Relaxed structures: Pb3SnSSe3

In Pb3SnSSe3, every Sn atom was replaced by Ge or Cd. Each began in the structure of Pb3SnSSe3, and the atoms and the lattice relaxed within its symmetry.

Pb3SnSSe3 (Cm), relaxed in HSE06:
{"group": "Cm", "cell": {"a": 14.319, "b": 4.298, "c": 7.472, "beta": 99.57}, "sites": [["Pb", "2a", 0.0058, 0.5, 0.5119], ["Pb", "2a", 0.0062, 0, 0.0029], ["Pb", "2a", 0.2464, 0, 0.7621], ["S", "2a", 0.1197, 0.5, 0.8649], ["Se", "2a", 0.1259, 0, 0.3661], ["Se", "2a", 0.3669, 0.5, 0.6109], ["Se", "2a", 0.3728, 0, 0.1225], ["Sn", "2a", 0.2562, 0.5, 0.2587]]}

Pb3SnSSe3 (Cm), relaxed in r2SCAN:
{"group": "Cm", "cell": {"a": 14.329, "b": 4.302, "c": 7.483, "beta": 99.5}, "sites": [["Pb", "2a", 0.2537, 0.5, 0.2369], ["Pb", "2a", 0.4939, 0.5, 0.9966], ["Pb", "2a", 0.4941, 0, 0.4879], ["S", "2a", 0.3805, 0, 0.1361], ["Se", "2a", 0.1272, 0.5, 0.878], ["Se", "2a", 0.1331, 0, 0.3897], ["Se", "2a", 0.3738, 0.5, 0.6346], ["Sn", "2a", 0.2437, 0, 0.7402]]}

Pb3GeSSe3 (Cm), relaxed in PBEsol:
{"group": "Cm", "cell": {"a": 13.938, "b": 4.17, "c": 7.313, "beta": 99.69}, "sites": [["Ge", "2a", 0.2422, 0, 0.7359], ["Pb", "2a", 0.255, 0.5, 0.2356], ["Pb", "2a", 0.492, 0, 0.4935], ["Pb", "2a", 0.4968, 0.5, 0.9947], ["S", "2a", 0.38, 0, 0.1273], ["Se", "2a", 0.1343, 0.5, 0.8667], ["Se", "2a", 0.1347, 0, 0.4032], ["Se", "2a", 0.365, 0.5, 0.6431]]}

Pb3GeSSe3 (Cm), relaxed in r2SCAN:
{"group": "Cm", "cell": {"a": 14.41, "b": 4.219, "c": 7.355, "beta": 98.54}, "sites": [["Ge", "2a", 0.2676, 0.5, 0.2713], ["Pb", "2a", 0.0101, 0, 0.0079], ["Pb", "2a", 0.011, 0.5, 0.5037], ["Pb", "2a", 0.2467, 0, 0.7626], ["S", "2a", 0.1138, 0.5, 0.8632], ["Se", "2a", 0.1282, 0, 0.3605], ["Se", "2a", 0.3606, 0.5, 0.5972], ["Se", "2a", 0.362, 0, 0.1336]]}

Pb3CdSSe3 (Cm), relaxed in HSE06:
{"group": "Cm", "cell": {"a": 14.049, "b": 4.225, "c": 7.407, "beta": 99.78}, "sites": [["Cd", "2a", 0.253, 0, 0.7626], ["Pb", "2a", 0.0008, 0.5, 0.5035], ["Pb", "2a", 0.2531, 0.5, 0.2452], ["Pb", "2a", 0.4951, 0.5, 0.0014], ["S", "2a", 0.3724, 0, 0.1054], ["Se", "2a", 0.1284, 0, 0.3861], ["Se", "2a", 0.134, 0.5, 0.8591], ["Se", "2a", 0.3631, 0.5, 0.6366]]}

Pb3CdSSe3 (Cm), relaxed in PBEsol:
{"group": "Cm", "cell": {"a": 13.88, "b": 4.186, "c": 7.306, "beta": 99.78}, "sites": [["Cd", "2a", 0.2524, 0, 0.7611], ["Pb", "2a", 0.2535, 0.5, 0.244], ["Pb", "2a", 0.4972, 0, 0.4983], ["Pb", "2a", 0.4981, 0.5, 0.0027], ["S", "2a", 0.3728, 0, 0.1066], ["Se", "2a", 0.1294, 0, 0.3896], ["Se", "2a", 0.1338, 0.5, 0.8592], ["Se", "2a", 0.3628, 0.5, 0.6384]]}

Pb3CdSSe3 (Cm), relaxed in r2SCAN:
{"group": "Cm", "cell": {"a": 14.061, "b": 4.229, "c": 7.408, "beta": 99.92}, "sites": [["Cd", "2a", 0.2522, 0, 0.7604], ["Pb", "2a", 0.2534, 0.5, 0.2448], ["Pb", "2a", 0.4958, 0.5, 0.0014], ["Pb", "2a", 0.4998, 0, 0.502], ["S", "2a", 0.3721, 0, 0.1049], ["Se", "2a", 0.1293, 0, 0.3885], ["Se", "2a", 0.1339, 0.5, 0.8598], ["Se", "2a", 0.3635, 0.5, 0.6381]]}

Pb3GeSSe3 (Cm), held on the lattice of Pb3SnSSe3, relaxed in HSE06:
{"group": "Cm", "cell": {"a": 14.342, "b": 4.305, "c": 7.471, "beta": 99.44}, "sites": [["Ge", "2a", 0.2676, 0.5, 0.2717], ["Pb", "2a", 0.0102, 0.5, 0.5034], ["Pb", "2a", 0.0118, 0, 0.0089], ["Pb", "2a", 0.2468, 0, 0.7625], ["S", "2a", 0.1142, 0.5, 0.8622], ["Se", "2a", 0.1271, 0, 0.3617], ["Se", "2a", 0.3605, 0.5, 0.5957], ["Se", "2a", 0.3617, 0, 0.134]]}

Pb3GeSSe3 (Cm), held on the lattice of Pb3SnSSe3, relaxed in PBEsol:
{"group": "Cm", "cell": {"a": 14.1, "b": 4.252, "c": 7.367, "beta": 100.04}, "sites": [["Ge", "2a", 0.2399, 0, 0.7324], ["Pb", "2a", 0.2554, 0.5, 0.2353], ["Pb", "2a", 0.492, 0, 0.4943], ["Pb", "2a", 0.4949, 0.5, 0.9935], ["S", "2a", 0.3816, 0, 0.1313], ["Se", "2a", 0.135, 0.5, 0.8679], ["Se", "2a", 0.1352, 0, 0.4029], ["Se", "2a", 0.366, 0.5, 0.6424]]}

Pb3GeSSe3 (Cm), held on the lattice of Pb3SnSSe3, relaxed in r2SCAN:
{"group": "Cm", "cell": {"a": 14.336, "b": 4.308, "c": 7.481, "beta": 99.49}, "sites": [["Ge", "2a", 0.2679, 0.5, 0.2724], ["Pb", "2a", 0.0104, 0.5, 0.5033], ["Pb", "2a", 0.0113, 0, 0.0084], ["Pb", "2a", 0.2467, 0, 0.7633], ["S", "2a", 0.1143, 0.5, 0.8622], ["Se", "2a", 0.127, 0, 0.3612], ["Se", "2a", 0.3606, 0.5, 0.5957], ["Se", "2a", 0.3618, 0, 0.1336]]}
